Relaxed structures: TiPd3

In TiPd3, one Pd atom in 24 (site 2 of 2) was replaced by Cu, Cd or Au. All runs used one cell of 32 atoms, in which the atoms and the lattice relaxed.

TiPd3 (I4/mmm), relaxed in r2SCAN:
{"group": "I4/mmm", "cell": {"a": 3.902, "c": 7.797}, "sites": [["Pd", "2b", 0, 0, 0.5], ["Pd", "4d", 0, 0.5, 0.25], ["Ti", "2a", 0, 0, 0]]}

TiPd3 (I4/mmm), relaxed in r2SCAN+rVV10:
{"group": "I4/mmm", "cell": {"a": 3.887, "c": 7.768}, "sites": [["Pd", "2b", 0, 0, 0.5], ["Pd", "4d", 0, 0.5, 0.25], ["Ti", "2a", 0, 0, 0]]}

TiPd3 (I4/mmm), relaxed in HSE06:
{"group": "I4/mmm", "cell": {"a": 3.9, "c": 7.771}, "sites": [["Pd", "2b", 0, 0, 0.5], ["Pd", "4d", 0, 0.5, 0.25], ["Ti", "2a", 0, 0, 0]]}

TiPd3 (I4/mmm), relaxed in HSE12:
{"group": "I4/mmm", "cell": {"a": 3.895, "c": 7.76}, "sites": [["Pd", "2b", 0, 0, 0.5], ["Pd", "4d", 0, 0.5, 0.25], ["Ti", "2a", 0, 0, 0]]}

Cu substituting for Pd (site 2 of 2) in TiPd3 (I4/mmm), 1 in 24, relaxed in r2SCAN:
{"group": "P-4m2", "cell": {"a": 7.753, "c": 7.85}, "sites": [["Cu", "1b", 0.5, 0.5, 0], ["Pd", "1a", 0, 0, 0], ["Pd", "1c", 0.5, 0.5, 0.5], ["Pd", "1d", 0, 0, 0.5], ["Pd", "2g", 0, 0.5, 0.5033], ["Pd", "2g", 0, 0.5, 0.9957], ["Pd", "4h", 0.2547, 0.2547, 0], ["Pd", "4i", 0.2497, 0.2497, 0.5], ["Pd", "4j", 0, 0.2507, 0.2486], ["Pd", "4k", 0.2586, 0.5, 0.7521], ["Ti", "4j", 0, 0.2501, 0.7511], ["Ti", "4k", 0.2477, 0.5, 0.2535]]}

Cu substituting for Pd (site 2 of 2) in TiPd3 (I4/mmm), 1 in 24, relaxed in PBEsol:
{"group": "P-4m2", "cell": {"a": 7.699, "c": 7.801}, "sites": [["Cu", "1b", 0.5, 0.5, 0], ["Pd", "1a", 0, 0, 0], ["Pd", "1c", 0.5, 0.5, 0.5], ["Pd", "1d", 0, 0, 0.5], ["Pd", "2g", 0, 0.5, 0.5023], ["Pd", "2g", 0, 0.5, 0.9964], ["Pd", "4h", 0.2545, 0.2545, 0], ["Pd", "4i", 0.2497, 0.2497, 0.5], ["Pd", "4j", 0, 0.2503, 0.2486], ["Pd", "4k", 0.2575, 0.5, 0.7519], ["Ti", "4j", 0, 0.2501, 0.7512], ["Ti", "4k", 0.2479, 0.5, 0.2531]]}

Cu substituting for Pd (site 2 of 2) in TiPd3 (I4/mmm), 1 in 24, relaxed in r2SCAN+rVV10:
{"group": "P-4m2", "cell": {"a": 7.723, "c": 7.82}, "sites": [["Cu", "1b", 0.5, 0.5, 0], ["Pd", "1a", 0, 0, 0], ["Pd", "1c", 0.5, 0.5, 0.5], ["Pd", "1d", 0, 0, 0.5], ["Pd", "2g", 0, 0.5, 0.5032], ["Pd", "2g", 0, 0.5, 0.996], ["Pd", "4h", 0.2547, 0.2547, 0], ["Pd", "4i", 0.2497, 0.2497, 0.5], ["Pd", "4j", 0, 0.2506, 0.2486], ["Pd", "4k", 0.2584, 0.5, 0.7521], ["Ti", "4j", 0, 0.2501, 0.7511], ["Ti", "4k", 0.2478, 0.5, 0.2533]]}

Cu substituting for Pd (site 2 of 2) in TiPd3 (I4/mmm), 1 in 24, relaxed in HSE06:
{"group": "P-4m2", "cell": {"a": 7.746, "c": 7.835}, "sites": [["Cu", "1b", 0.5, 0.5, 0], ["Pd", "1a", 0, 0, 0], ["Pd", "1c", 0.5, 0.5, 0.5], ["Pd", "1d", 0, 0, 0.5], ["Pd", "2g", 0, 0.5, 0.5037], ["Pd", "2g", 0, 0.5, 0.9948], ["Pd", "4h", 0.2545, 0.2545, 0], ["Pd", "4i", 0.2496, 0.2496, 0.5], ["Pd", "4j", 0, 0.2512, 0.2487], ["Pd", "4k", 0.2592, 0.5, 0.7517], ["Ti", "4j", 0, 0.2502, 0.7512], ["Ti", "4k", 0.2467, 0.5, 0.2551]]}

Cu substituting for Pd (site 2 of 2) in TiPd3 (I4/mmm), 1 in 24, relaxed in HSE12:
{"group": "P-4m2", "cell": {"a": 7.735, "c": 7.827}, "sites": [["Cu", "1b", 0.5, 0.5, 0], ["Pd", "1a", 0, 0, 0], ["Pd", "1c", 0.5, 0.5, 0.5], ["Pd", "1d", 0, 0, 0.5], ["Pd", "2g", 0, 0.5, 0.504], ["Pd", "2g", 0, 0.5, 0.9944], ["Pd", "4h", 0.2546, 0.2546, 0], ["Pd", "4i", 0.2496, 0.2496, 0.5], ["Pd", "4j", 0, 0.2514, 0.2487], ["Pd", "4k", 0.2596, 0.5, 0.7517], ["Ti", "4j", 0, 0.2502, 0.7513], ["Ti", "4k", 0.2465, 0.5, 0.2553]]}

Cd substituting for Pd (site 2 of 2) in TiPd3 (I4/mmm), 1 in 24, relaxed in r2SCAN:
{"group": "P-4m2", "cell": {"a": 7.775, "c": 7.922}, "sites": [["Cd", "1b", 0.5, 0.5, 0], ["Pd", "1a", 0, 0, 0], ["Pd", "1c", 0.5, 0.5, 0.5], ["Pd", "1d", 0, 0, 0.5], ["Pd", "2g", 0, 0.5, 0.5024], ["Pd", "2g", 0, 0.5, 0.9989], ["Pd", "4h", 0.2501, 0.2501, 0], ["Pd", "4i", 0.249, 0.249, 0.5], ["Pd", "4j", 0, 0.2498, 0.2495], ["Pd", "4k", 0.2526, 0.5, 0.7481], ["Ti", "4j", 0, 0.2507, 0.7522], ["Ti", "4k", 0.239, 0.5, 0.2634]]}

Cd substituting for Pd (site 2 of 2) in TiPd3 (I4/mmm), 1 in 24, relaxed in PBEsol:
{"group": "P-4m2", "cell": {"a": 7.722, "c": 7.869}, "sites": [["Cd", "1b", 0.5, 0.5, 0], ["Pd", "1a", 0, 0, 0], ["Pd", "1c", 0.5, 0.5, 0.5], ["Pd", "1d", 0, 0, 0.5], ["Pd", "2g", 0, 0.5, 0.5017], ["Pd", "2g", 0, 0.5, 0.9993], ["Pd", "4h", 0.25, 0.25, 0], ["Pd", "4i", 0.2491, 0.2491, 0.5], ["Pd", "4j", 0, 0.2496, 0.2495], ["Pd", "4k", 0.2518, 0.5, 0.748], ["Ti", "4j", 0, 0.2507, 0.7521], ["Ti", "4k", 0.2396, 0.5, 0.2623]]}

Cd substituting for Pd (site 2 of 2) in TiPd3 (I4/mmm), 1 in 24, relaxed in r2SCAN+rVV10:
{"group": "P-4m2", "cell": {"a": 7.743, "c": 7.895}, "sites": [["Cd", "1b", 0.5, 0.5, 0], ["Pd", "1a", 0, 0, 0], ["Pd", "1c", 0.5, 0.5, 0.5], ["Pd", "1d", 0, 0, 0.5], ["Pd", "2g", 0, 0.5, 0.5023], ["Pd", "2g", 0, 0.5, 0.9991], ["Pd", "4h", 0.2502, 0.2502, 0], ["Pd", "4i", 0.249, 0.249, 0.5], ["Pd", "4j", 0, 0.2496, 0.2495], ["Pd", "4k", 0.2525, 0.5, 0.7481], ["Ti", "4j", 0, 0.2507, 0.7521], ["Ti", "4k", 0.2394, 0.5, 0.2628]]}

Cd substituting for Pd (site 2 of 2) in TiPd3 (I4/mmm), 1 in 24, relaxed in HSE06:
{"group": "P-4m2", "cell": {"a": 7.762, "c": 7.916}, "sites": [["Cd", "1b", 0.5, 0.5, 0], ["Pd", "1a", 0, 0, 0], ["Pd", "1c", 0.5, 0.5, 0.5], ["Pd", "1d", 0, 0, 0.5], ["Pd", "2g", 0, 0.5, 0.5028], ["Pd", "2g", 0, 0.5, 0.9988], ["Pd", "4h", 0.2502, 0.2502, 0], ["Pd", "4i", 0.2491, 0.2491, 0.5], ["Pd", "4j", 0, 0.2501, 0.2497], ["Pd", "4k", 0.253, 0.5, 0.7482], ["Ti", "4j", 0, 0.2509, 0.7526], ["Ti", "4k", 0.2382, 0.5, 0.2648]]}

Cd substituting for Pd (site 2 of 2) in TiPd3 (I4/mmm), 1 in 24, relaxed in HSE12:
{"group": "P-4m2", "cell": {"a": 7.75, "c": 7.908}, "sites": [["Cd", "1b", 0.5, 0.5, 0], ["Pd", "1a", 0, 0, 0], ["Pd", "1c", 0.5, 0.5, 0.5], ["Pd", "1d", 0, 0, 0.5], ["Pd", "2g", 0, 0.5, 0.5031], ["Pd", "2g", 0, 0.5, 0.9987], ["Pd", "4h", 0.2503, 0.2503, 0], ["Pd", "4i", 0.2491, 0.2491, 0.5], ["Pd", "4j", 0, 0.2502, 0.2497], ["Pd", "4k", 0.2533, 0.5, 0.7482], ["Ti", "4j", 0, 0.251, 0.7527], ["Ti", "4k", 0.238, 0.5, 0.265]]}

Au substituting for Pd (site 2 of 2) in TiPd3 (I4/mmm), 1 in 24, relaxed in r2SCAN:
{"group": "P-4m2", "cell": {"a": 7.795, "c": 7.851}, "sites": [["Au", "1b", 0.5, 0.5, 0], ["Pd", "1a", 0, 0, 0], ["Pd", "1c", 0.5, 0.5, 0.5], ["Pd", "1d", 0, 0, 0.5], ["Pd", "2g", 0, 0.5, 0.0004], ["Pd", "2g", 0, 0.5, 0.5003], ["Pd", "4h", 0.2492, 0.2492, 0], ["Pd", "4i", 0.2496, 0.2496, 0.5], ["Pd", "4j", 0, 0.2502, 0.2499], ["Pd", "4k", 0.249, 0.5, 0.7485], ["Ti", "4j", 0, 0.25, 0.7505], ["Ti", "4k", 0.2458, 0.5, 0.2553]]}

Au substituting for Pd (site 2 of 2) in TiPd3 (I4/mmm), 1 in 24, relaxed in PBEsol:
{"group": "P-4m2", "cell": {"a": 7.737, "c": 7.807}, "sites": [["Au", "1b", 0.5, 0.5, 0], ["Pd", "1a", 0, 0, 0], ["Pd", "1c", 0.5, 0.5, 0.5], ["Pd", "1d", 0, 0, 0.5], ["Pd", "2g", 0, 0.5, 0.0004], ["Pd", "2g", 0, 0.5, 0.5], ["Pd", "4h", 0.2493, 0.2493, 0], ["Pd", "4i", 0.2496, 0.2496, 0.5], ["Pd", "4j", 0, 0.2501, 0.2498], ["Pd", "4k", 0.2489, 0.5, 0.7484], ["Ti", "4j", 0, 0.2501, 0.7506], ["Ti", "4k", 0.246, 0.5, 0.2548]]}

Au substituting for Pd (site 2 of 2) in TiPd3 (I4/mmm), 1 in 24, relaxed in r2SCAN+rVV10:
{"group": "P-4m2", "cell": {"a": 7.764, "c": 7.822}, "sites": [["Au", "1b", 0.5, 0.5, 0], ["Pd", "1a", 0, 0, 0], ["Pd", "1c", 0.5, 0.5, 0.5], ["Pd", "1d", 0, 0, 0.5], ["Pd", "2g", 0, 0.5, 0.0005], ["Pd", "2g", 0, 0.5, 0.5002], ["Pd", "4h", 0.2493, 0.2493, 0], ["Pd", "4i", 0.2496, 0.2496, 0.5], ["Pd", "4j", 0, 0.2501, 0.2499], ["Pd", "4k", 0.249, 0.5, 0.7485], ["Ti", "4j", 0, 0.25, 0.7506], ["Ti", "4k", 0.2459, 0.5, 0.255]]}

Au substituting for Pd (site 2 of 2) in TiPd3 (I4/mmm), 1 in 24, relaxed in HSE06:
{"group": "P-4m2", "cell": {"a": 7.784, "c": 7.836}, "sites": [["Au", "1b", 0.5, 0.5, 0], ["Pd", "1a", 0, 0, 0], ["Pd", "1c", 0.5, 0.5, 0.5], ["Pd", "1d", 0, 0, 0.5], ["Pd", "2g", 0, 0.5, 0.0006], ["Pd", "2g", 0, 0.5, 0.5004], ["Pd", "4h", 0.2494, 0.2494, 0], ["Pd", "4i", 0.2496, 0.2496, 0.5], ["Pd", "4j", 0, 0.2501, 0.25], ["Pd", "4k", 0.2492, 0.5, 0.7486], ["Ti", "4j", 0, 0.2501, 0.7507], ["Ti", "4k", 0.2453, 0.5, 0.256]]}

Au substituting for Pd (site 2 of 2) in TiPd3 (I4/mmm), 1 in 24, relaxed in HSE12:
{"group": "P-4m2", "cell": {"a": 7.774, "c": 7.825}, "sites": [["Au", "1b", 0.5, 0.5, 0], ["Pd", "1a", 0, 0, 0], ["Pd", "1c", 0.5, 0.5, 0.5], ["Pd", "1d", 0, 0, 0.5], ["Pd", "2g", 0, 0.5, 0.0006], ["Pd", "2g", 0, 0.5, 0.5004], ["Pd", "4h", 0.2494, 0.2494, 0], ["Pd", "4i", 0.2496, 0.2496, 0.5], ["Pd", "4j", 0, 0.2501, 0.25], ["Pd", "4k", 0.2493, 0.5, 0.7487], ["Ti", "4j", 0, 0.2501, 0.7507], ["Ti", "4k", 0.2451, 0.5, 0.2561]]}
